GeBiSbTe4 (R-3m)

The starting structure is that of GeBi2Te4 (R-3m), with 1/2 of the Bi replaced by Sb in one ordered arrangement.

Structure relaxed by rVV10 in our DFT code. Also run on that structure: the hybrid HSE03 (our DFT code) and r2SCAN+rVV10 (VASP).

Computing times, on virtual CPUs of a shared Intel Xeon (Granite Rapids) server
Method | k-points | One run
rVV10 (our DFT code) | 6×6×6 | 2.7 min on 2 CPUs
r2SCAN+rVV10 (VASP) | 6×6×6 | not given
HSE03 (our DFT code) | 4×4×4 | 3.5 min on 12 CPUs
One run is the wall time to compute the 14-atom cell from scratch, at fixed geometry with those k-points, plus any analysis of its bands, orbitals and charges, which differs between methods.

Spin-orbit coupling is left out of the properties listed below, though the crystal holds Bi and Te. The geometry comes from the rVV10 functional, which tends to make lattice constants too large, by up to about 3%. A review of the runs doubts the harmonic-mean electron mass from rVV10 (our DFT code), as a threshold in the analysis may have set a very small gap to zero, or decided whether a gap counts as direct.

The crystal is trigonal (R-3m). Its primitive cell in extended XYZ format, in Å:
14
Lattice="3.807 2.1979 0 3.807 -2.1979 0 -1.269 2.1979 -27.7996" pbc="T T T"
Ge 0 0 0
Ge 1.269 2.198 -13.9
Sb 2.538 0 -3.744
Sb 3.807 2.198 -24.055
Te 2.538 0 -22.348
Te 1.269 2.198 -19.522
Te 2.538 0 -15.605
Te 1.269 2.198 -26.089
Te 5.076 0 -8.277
Te 3.807 2.198 -5.451
Te 5.076 0 -1.71
Te 3.807 2.198 -12.194
Bi 2.538 0 -10.061
Bi 3.807 2.198 -17.739

At 0 K, rVV10 finds it unstable, with imaginary vibration at the zone centre (down to 25i cm⁻¹).

Property | Method and value
Band gap (eV) | rVV10 gives 0.39, HSE03 gives 0.64, r2SCAN+rVV10 gives 0.49
Formation energy (eV/atom) | rVV10 gives −0.153
Volume per atom (Å³) | rVV10 gives 33.23
Bulk modulus (GPa) | rVV10 gives 36
Harmonic-mean electron mass (m_e) | rVV10 gives 0.127, r2SCAN+rVV10 gives 0.113
Harmonic-mean hole mass (m_e) | rVV10 gives 0.08, r2SCAN+rVV10 gives 0.08

In rVV10 the valence edge is mainly Te p.